Relaxed structures: CdP2

In CdP2, one Cd atom in 8 was replaced by Al, Cu or In. All runs used one cell of 24 atoms, in which the atoms and the lattice relaxed.

Al substituting for Cd in CdP2 (I4122), 1 in 8, relaxed in PBEsol (VASP):
{"group": "I222", "cell": {"a": 8.957, "b": 10.561, "c": 10.884}, "sites": [["Al", "2c", 0, 0, 0.5], ["Cd", "2d", 0, 0.5, 0], ["Cd", "4e", 0.2479, 0, 0], ["Cd", "8k", 0.1261, 0.2548, 0.7531], ["P", "8k", 0.0611, 0.3369, 0.4123], ["P", "8k", 0.0632, 0.1668, 0.087], ["P", "8k", 0.181, 0.1545, 0.4162], ["P", "8k", 0.1925, 0.3446, 0.0917]]}

Cu substituting for Cd in CdP2 (I4122), 1 in 8, relaxed in PBEsol (VASP):
{"group": "I222", "cell": {"a": 8.756, "b": 10.651, "c": 10.822}, "sites": [["Cd", "2c", 0, 0, 0.5], ["Cd", "4e", 0.2495, 0.5, 0.5], ["Cd", "8k", 0.132, 0.2391, 0.7437], ["Cu", "2d", 0, 0.5, 0], ["P", "8k", 0.0619, 0.3349, 0.4117], ["P", "8k", 0.0625, 0.1651, 0.0881], ["P", "8k", 0.1735, 0.3511, 0.0803], ["P", "8k", 0.1917, 0.1579, 0.408]]}

In substituting for Cd in CdP2 (I4122), 1 in 8, relaxed in PBEsol (VASP):
{"group": "I222", "cell": {"a": 9.011, "b": 10.814, "c": 10.832}, "sites": [["Cd", "2d", 0, 0.5, 0], ["Cd", "4e", 0.2499, 0.5, 0.5], ["Cd", "8k", 0.1227, 0.2465, 0.7488], ["In", "2c", 0, 0, 0.5], ["P", "8k", 0.0615, 0.3385, 0.4121], ["P", "8k", 0.0635, 0.1626, 0.0874], ["P", "8k", 0.1874, 0.3384, 0.0876], ["P", "8k", 0.1904, 0.1651, 0.4108]]}
